Relaxed structures: Pb4Sn3S7

The amount of Bi in Pb4Sn3S7 was varied, by putting it in place of one Pb atom (site 2 of 4) in cells of 56 and 14 atoms. In each cell the atoms and the lattice relaxed.

Pb4Sn3S7 (R3m), relaxed in MS1 (VASP):
{"group": "R3m", "cell": {"a": 4.181, "c": 71.681}, "sites": [["Pb", "3a", 0, 0, 0.287], ["Pb", "3a", 0, 0, 0.4281], ["Pb", "3a", 0, 0, 0.5716], ["Pb", "3a", 0, 0, 0.8563], ["S", "3a", 0, 0, 0.0702], ["S", "3a", 0, 0, 0.2138], ["S", "3a", 0, 0, 0.3575], ["S", "3a", 0, 0, 0.4983], ["S", "3a", 0, 0, 0.6447], ["S", "3a", 0, 0, 0.7858], ["S", "3a", 0, 0, 0.9292], ["Sn", "3a", 0, 0, 0.0011], ["Sn", "3a", 0, 0, 0.1422], ["Sn", "3a", 0, 0, 0.7141]]}

Pb4Sn3S7 (R3m), relaxed in HSE06 (our DFT code):
{"group": "R3m", "cell": {"a": 4.169, "c": 71.676}, "sites": [["Pb", "3a", 0, 0, 0.2869], ["Pb", "3a", 0, 0, 0.428], ["Pb", "3a", 0, 0, 0.5716], ["Pb", "3a", 0, 0, 0.8563], ["S", "3a", 0, 0, 0.0702], ["S", "3a", 0, 0, 0.2139], ["S", "3a", 0, 0, 0.3575], ["S", "3a", 0, 0, 0.4984], ["S", "3a", 0, 0, 0.6449], ["S", "3a", 0, 0, 0.7858], ["S", "3a", 0, 0, 0.9294], ["Sn", "3a", 0, 0, 0.0011], ["Sn", "3a", 0, 0, 0.1422], ["Sn", "3a", 0, 0, 0.7139]]}

Pb4Sn3S7 (R3m), relaxed in optB88-vdW (CP2K):
{"group": "R3m", "cell": {"a": 4.254, "c": 72.913}, "sites": [["Pb", "3a", 0, 0, 0.1437], ["Pb", "3a", 0, 0, 0.4284], ["Pb", "3a", 0, 0, 0.5719], ["Pb", "3a", 0, 0, 0.7132], ["S", "3a", 0, 0, 0.0708], ["S", "3a", 0, 0, 0.2142], ["S", "3a", 0, 0, 0.3554], ["S", "3a", 0, 0, 0.5014], ["S", "3a", 0, 0, 0.6425], ["S", "3a", 0, 0, 0.786], ["S", "3a", 0, 0, 0.9296], ["Sn", "3a", 0, 0, 0.2861], ["Sn", "3a", 0, 0, 0.8578], ["Sn", "3a", 0, 0, 0.999]]}

Bi substituting for Pb (site 2 of 4) in Pb4Sn3S7 (R3m), 6.25% Bi, relaxed in PBEsol (our DFT code):
56
Lattice="4.1115 -7.1204 0.0008 -8.2222 0.0005 -0.0008 -4.1134 2.3749 -23.7247" pbc="T T T"
S -8.23 -2.376 -22.183
S -4.113 -2.372 -22.217
S -10.279 1.188 -22.175
S -6.168 1.196 -22.183
Pb -6.171 -3.561 -20.43
Pb -2.055 -3.56 -20.43
Pb -8.223 0.001 -20.438
Pb -4.112 0.005 -20.43
S -4.116 -4.731 -18.676
S -0.001 -4.746 -18.726
S -6.151 -1.195 -18.672
S -2.071 -1.19 -18.676
Pb -8.223 -2.369 -16.964
Pb -4.111 -2.373 -16.984
Pb -10.278 1.187 -16.964
Pb -6.171 1.186 -16.964
S -6.212 -3.582 -15.172
S -2.007 -3.588 -15.169
S -8.222 0.001 -15.233
S -4.114 0.05 -15.172
Pb -4.113 -4.745 -13.49
Bi -0.002 -4.746 -13.469
Pb -6.169 -1.185 -13.492
Pb -2.058 -1.186 -13.49
S -1.975 -5.884 -11.803
S 1.982 -5.891 -11.796
S -0.003 -2.467 -11.803
S -4.109 -2.374 -11.728
Sn -6.17 -3.561 -10.113
Sn -2.055 -3.56 -10.119
Sn -4.112 0.004 -10.113
Sn -8.226 0.003 -10.044
S -4.116 -4.803 -8.524
S 0.001 -4.747 -8.468
S -6.209 -1.162 -8.514
S -2.009 -1.154 -8.524
Pb -2.053 -5.931 -6.722
Pb 2.049 -5.93 -6.723
Pb -4.112 -2.372 -6.702
Pb -0.001 -2.377 -6.722
S -2.071 -3.551 -4.996
S -6.147 -3.542 -5.008
S -8.221 0 -4.984
S -4.117 -0.026 -5.008
Sn -6.166 -1.187 -3.357
Sn -4.11 -4.745 -3.349
Sn -0.004 -4.744 -3.332
Sn -2.057 -1.188 -3.349
S -2.045 -5.919 -1.733
S 2.049 -5.929 -1.721
S -4.11 -2.374 -1.742
S -0.007 -2.389 -1.733
Sn -6.169 -3.563 -0.079
Sn -2.05 -3.563 -0.085
Sn -8.226 0.003 -0.072
Sn -4.109 0.005 -0.079

Bi substituting for Pb (site 2 of 4) in Pb4Sn3S7 (R3m), 25% Bi, relaxed in PBEsol (our DFT code):
14
Lattice="2.0823 -3.6069 0.0001 4.1648 0.0001 0.0001 0.0006 -2.405 23.1578" pbc="T T T"
S 2.082 -1.202 1.531
Pb 4.165 -2.405 3.206
S 2.082 -3.607 4.991
Pb 2.083 -1.202 6.592
S 4.165 -2.405 8.46
Bi 2.083 -3.607 10.009
S 2.083 -1.202 11.537
Sn 4.166 -2.405 13.309
S 2.083 -3.607 14.769
Pb 4.165 -4.809 16.601
S 4.165 -2.404 18.246
Sn 2.084 -3.608 19.889
S 4.165 -4.809 21.469
Sn 4.166 -2.405 23.075
